Relaxed structures: InGaAs2

The crystal structure of InGaAs2 was changed from Cmmm to R3m or P-4m2. The composition was held, and the atoms and the lattice relaxed within each structure's symmetry.

InGaAs2 (Cmmm), unstable to distortion according to a learned potential, relaxed in r2SCAN (VASP):
{"group": "Cmmm", "cell": {"a": 6.152, "b": 14.836, "c": 3.697}, "sites": [["As", "4f", 0.25, 0.25, 0.5], ["As", "4h", 0.1987, 0.5, 0.5], ["Ga", "4i", 0, 0.3539, 0], ["In", "4i", 0, 0.1184, 0]]}

InGaAs2 (Cmmm), unstable to distortion according to a learned potential, relaxed in PBEsol (GPAW):
{"group": "Cmmm", "cell": {"a": 6.144, "b": 14.471, "c": 3.622}, "sites": [["As", "4f", 0.25, 0.25, 0.5], ["As", "4h", 0.2081, 0.5, 0.5], ["Ga", "4i", 0, 0.3636, 0], ["In", "4i", 0, 0.1196, 0]]}

InGaAs2 (R3m), relaxed in r2SCAN (VASP):
{"group": "R3m", "cell": {"a": 4.164, "c": 20.476}, "sites": [["As", "3a", 0, 0, 0.1197], ["As", "3a", 0, 0, 0.6296], ["Ga", "3a", 0, 0, 0.0002], ["In", "3a", 0, 0, 0.5005]]}

InGaAs2 (P-4m2), relaxed in r2SCAN (VASP):
{"group": "P-4m2", "cell": {"a": 4.154, "c": 5.918}, "sites": [["As", "2g", 0, 0.5, 0.2301], ["Ga", "1a", 0, 0, 0], ["In", "1c", 0.5, 0.5, 0.5]]}
